Relaxed structures: Sr8RhAu2

Films of Sr8RhAu2 were cut with (010) or (110) faces. Each has the bulk's composition, and bare surfaces. Indices refer to the conventional cell of the ordered crystal (C2/m). The in-plane lattice was held at the bulk's, and all atoms relaxed.

Sr8RhAu2 (C2/m), relaxed in BEEF-vdW (VASP):
{"group": "C2/m", "cell": {"a": 13.566, "b": 9.79, "c": 7.453, "beta": 107.95}, "sites": [["Au", "4i", 0.1817, 0.5, 0.4417], ["Rh", "2a", 0, 0, 0], ["Sr", "4i", 0.0804, 0.5, 0.777], ["Sr", "4i", 0.1304, 0, 0.748], ["Sr", "8j", 0.1438, 0.203, 0.2434]]}

Sr8RhAu2 (C2/m), relaxed in r2SCAN+SOC (our DFT code):
{"group": "C2/m", "cell": {"a": 13.346, "b": 9.63, "c": 7.38, "beta": 107.82}, "sites": [["Au", "4i", 0.1825, 0.5, 0.4401], ["Rh", "2a", 0, 0, 0], ["Sr", "4i", 0.078, 0.5, 0.769], ["Sr", "4i", 0.1337, 0, 0.7538], ["Sr", "8j", 0.1436, 0.202, 0.2506]]}

The (010) surface of Sr8RhAu2 (C2/m), 9.6 Å film, relaxed in r2SCAN (our DFT code):
22
Lattice="13.1522 -0.1028 0 -1.805 7.1656 0 0 0 21.6281" pbc="T T F"
Sr 7.741 2.671 6.447
Sr 3.607 4.392 6.447
Rh 5.674 3.531 8.257
Sr 4.546 0.833 8.396
Sr 6.801 6.23 8.396
Au 10.247 1.848 8.478
Sr 0.398 2.137 8.467
Sr 10.949 4.925 8.467
Au 1.1 5.215 8.478
Sr 7.766 2.761 10.295
Sr 3.581 4.302 10.295
Sr 11.06 0.668 11.333
Sr 0.288 6.395 11.333
Sr 5.275 1.394 13.161
Au 8.578 1.58 13.15
Sr 1.127 2.699 13.232
Sr 10.22 4.364 13.232
Au 2.769 5.482 13.15
Sr 6.072 5.669 13.161
Rh 0 0 13.371
Sr 11.085 0.758 15.181
Sr 0.262 6.305 15.181

The (010) surface of Sr8RhAu2 (C2/m), 9.6 Å film, relaxed in PBEsol (our DFT code):
22
Lattice="12.929 -0.0347 0 -1.7385 7.0092 0 0 0 21.6281" pbc="T T F"
Sr 7.647 2.654 6.501
Sr 3.544 4.32 6.501
Rh 5.595 3.487 8.285
Sr 4.499 0.825 8.452
Au 10.11 1.845 8.497
Sr 0.432 2.082 8.511
Sr 10.758 4.893 8.511
Au 1.08 5.129 8.497
Sr 6.692 6.149 8.452
Sr 7.657 2.751 10.302
Sr 3.534 4.224 10.302
Sr 10.867 0.702 11.326
Sr 0.323 6.272 11.326
Sr 5.163 1.406 13.117
Au 8.414 1.607 13.131
Au 2.776 5.367 13.131
Sr 6.028 5.569 13.117
Sr 1.097 2.662 13.176
Sr 10.094 4.312 13.176
Rh 0 0 13.343
Sr 10.878 0.798 15.128
Sr 0.313 6.176 15.128

The (010) surface of Sr8RhAu2 (C2/m), 9.6 Å film, relaxed in BEEF-vdW (VASP):
22
Lattice="13.3156 -0.0551 0 -1.8009 7.2313 0 0 0 21.6281" pbc="T T F"
Sr 7.857 2.746 6.36
Sr 3.658 4.43 6.36
Rh 5.757 3.588 8.2
Sr 4.658 0.851 8.404
Au 10.426 1.873 8.419
Au 1.089 5.303 8.419
Sr 6.856 6.325 8.404
Sr 0.479 2.149 8.505
Sr 11.036 5.027 8.505
Sr 7.87 2.841 10.279
Sr 3.645 4.335 10.279
Sr 11.203 0.692 11.349
Sr 0.312 6.485 11.349
Sr 5.279 1.439 13.124
Sr 6.236 5.737 13.124
Au 8.647 1.66 13.209
Sr 1.099 2.737 13.224
Sr 10.416 4.439 13.224
Au 2.868 5.517 13.209
Rh 0 0 13.428
Sr 11.216 0.787 15.268
Sr 0.299 6.389 15.268

The (010) surface of Sr8RhAu2 (C2/m), 9.6 Å film, relaxed in r2SCAN+SOC (our DFT code):
22
Lattice="13.1287 -0.0975 0 -1.7989 7.1549 0 0 0 21.6281" pbc="T T F"
Sr 7.742 2.665 6.46
Sr 3.588 4.393 6.46
Rh 5.665 3.529 8.262
Sr 4.529 0.828 8.394
Sr 6.801 6.229 8.394
Au 10.228 1.857 8.482
Sr 0.385 2.137 8.462
Sr 10.945 4.921 8.462
Au 1.101 5.2 8.482
Sr 7.761 2.755 10.299
Sr 3.569 4.302 10.299
Sr 11.033 0.676 11.329
Sr 0.297 6.381 11.329
Au 8.565 1.574 13.147
Au 2.765 5.483 13.147
Sr 5.28 1.392 13.166
Sr 1.136 2.701 13.234
Sr 10.194 4.357 13.234
Sr 6.049 5.665 13.166
Rh 0 0 13.366
Sr 11.052 0.767 15.168
Sr 0.278 6.291 15.168

The (110) surface of Sr8RhAu2 (C2/m), 7.6 Å film, relaxed in r2SCAN (our DFT code):
11
Lattice="7.3893 0.0319 0 -2.0731 7.9778 0 0 0 19.3948" pbc="T T F"
Sr 2.183 2.224 6.811
Sr 1.271 6.214 7.082
Au 4.788 0.916 7.577
Sr 5.093 7.324 8.774
Sr 6.037 3.384 8.995
Rh 0.026 5.856 9.697
Sr 3.477 0.381 10.4
Sr 2.348 4.419 10.621
Au 4.726 2.85 11.818
Sr -1.22 5.497 12.313
Sr -0.059 1.51 12.583

The (110) surface of Sr8RhAu2 (C2/m), 7.6 Å film, relaxed in PBEsol (our DFT code):
11
Lattice="7.2216 0.0103 0 -2.0489 7.8775 0 0 0 19.3948" pbc="T T F"
Sr 2.047 2.163 6.912
Sr 1.206 6.12 7.099
Au 4.682 0.905 7.549
Sr 4.929 7.201 8.802
Sr 5.863 3.317 9.03
Rh 0.008 5.778 9.697
Sr 3.424 0.371 10.365
Sr 2.309 4.364 10.593
Au 4.605 2.783 11.846
Sr -1.19 5.435 12.296
Sr 0.019 1.514 12.483

The (110) surface of Sr8RhAu2 (C2/m), 7.6 Å film, relaxed in BEEF-vdW (VASP):
11
Lattice="7.4522 0.0162 0 -2.1082 8.0969 0 0 0 19.3948" pbc="T T F"
Sr 2.092 2.218 6.811
Sr 1.225 6.275 7.02
Au 4.847 0.939 7.439
Sr 5.096 7.411 8.802
Sr 6.076 3.409 9.036
Rh 0.013 5.94 9.697
Sr 3.51 0.39 10.358
Sr 2.382 4.484 10.593
Au 4.74 2.859 11.956
Sr -1.199 5.605 12.374
Sr 0.042 1.564 12.584

The (110) surface of Sr8RhAu2 (C2/m), 7.6 Å film, relaxed in r2SCAN+SOC (our DFT code):
11
Lattice="7.3775 0.0293 0 -2.0726 7.9643 0 0 0 19.3948" pbc="T T F"
Sr 2.198 2.224 6.808
Sr 1.275 6.21 7.083
Au 4.778 0.911 7.588
Sr 5.08 7.311 8.768
Sr 6.025 3.371 8.995
Rh 0.024 5.845 9.697
Sr 3.472 0.384 10.4
Sr 2.344 4.408 10.627
Au 4.719 2.844 11.807
Sr -1.228 5.481 12.312
Sr -0.078 1.502 12.587
